Relaxed structures: SnSi3Ge4

The amount of As in SnSi3Ge4 was varied, by putting it in place of one Ge atom (site 2 of 4) in cells of 32 and 8 atoms. In each cell the atoms and the lattice relaxed.

SnSi3Ge4 (R3m), relaxed in LDA (VASP):
{"group": "R3m", "cell": {"a": 3.984, "c": 39.214}, "sites": [["Ge", "3a", 0, 0, 0.1828], ["Ge", "3a", 0, 0, 0.436], ["Ge", "3a", 0, 0, 0.689], ["Ge", "3a", 0, 0, 0.9428], ["Si", "3a", 0, 0, 0.0031], ["Si", "3a", 0, 0, 0.4969], ["Si", "3a", 0, 0, 0.75], ["Sn", "3a", 0, 0, 0.2495]]}

As substituting for Ge (site 2 of 4) in SnSi3Ge4 (R3m), 6.25% As, relaxed in LDA (VASP):
{"group": "R3m", "cell": {"a": 7.994, "c": 39.083}, "sites": [["As", "3a", 0, 0, 0.1827], ["Ge", "3a", 0, 0, 0.4358], ["Ge", "3a", 0, 0, 0.689], ["Ge", "3a", 0, 0, 0.9431], ["Ge", "9b", 0.0015, 0.5007, 0.1828], ["Ge", "9b", 0.1668, 0.3335, 0.0223], ["Ge", "9b", 0.1671, 0.3343, 0.7689], ["Ge", "9b", 0.1684, 0.3367, 0.2759], ["Si", "3a", 0, 0, 0.0035], ["Si", "3a", 0, 0, 0.4968], ["Si", "3a", 0, 0, 0.7504], ["Si", "9b", 0.0003, 0.5001, 0.0032], ["Si", "9b", 0.0069, 0.5034, 0.4965], ["Si", "9b", 0.167, 0.334, 0.0834], ["Sn", "3a", 0, 0, 0.2511], ["Sn", "9b", 0.1676, 0.3352, 0.5829]]}

As substituting for Ge (site 2 of 4) in SnSi3Ge4 (R3m), 6.25% As, relaxed in PBE (CP2K):
{"group": "R3m", "cell": {"a": 8.176, "c": 40.042}, "sites": [["As", "3a", 0, 0, 0.8174], ["Ge", "3a", 0, 0, 0.0568], ["Ge", "3a", 0, 0, 0.3109], ["Ge", "3a", 0, 0, 0.5643], ["Ge", "9b", 0.0002, 0.5001, 0.311], ["Ge", "9b", 0.0006, 0.5003, 0.5644], ["Ge", "9b", 0.0033, 0.5017, 0.0572], ["Ge", "9b", 0.1672, 0.3344, 0.1506], ["Si", "3a", 0, 0, 0.2498], ["Si", "3a", 0, 0, 0.5035], ["Si", "3a", 0, 0, 0.9966], ["Si", "9b", 0.0004, 0.5002, 0.2501], ["Si", "9b", 0.1668, 0.3336, 0.3301], ["Si", "9b", 0.1697, 0.3394, 0.837], ["Sn", "3a", 0, 0, 0.7486], ["Sn", "9b", 0.0017, 0.5008, 0.7502]]}

As substituting for Ge (site 2 of 4) in SnSi3Ge4 (R3m), 25% As, relaxed in LDA (VASP):
8
Lattice="-4.064 0 0 2.032 -3.5195 0 2.032 1.1732 12.7334" pbc="T T T"
Ge 0 0 2.246
Sn 0 -2.346 3.205
As 0 -2.346 5.826
Si 2.032 -1.173 6.42
Ge 2.032 -1.173 8.802
Si 0 0 9.491
Ge 0 0 11.889
Si 0 -2.346 12.604

As substituting for Ge (site 2 of 4) in SnSi3Ge4 (R3m), 25% As, relaxed in PBE (CP2K):
8
Lattice="-4.1513 0 0 2.0756 -3.5951 0 2.0756 1.1984 13.1078" pbc="T T T"
Ge 0 0 2.295
Sn 0 -2.397 3.287
As 0 -2.397 5.991
Si 2.076 -1.198 6.625
Ge 2.076 -1.198 9.061
Si 0 0 9.788
Ge 0 0 12.237
Si 0 -2.397 12.977
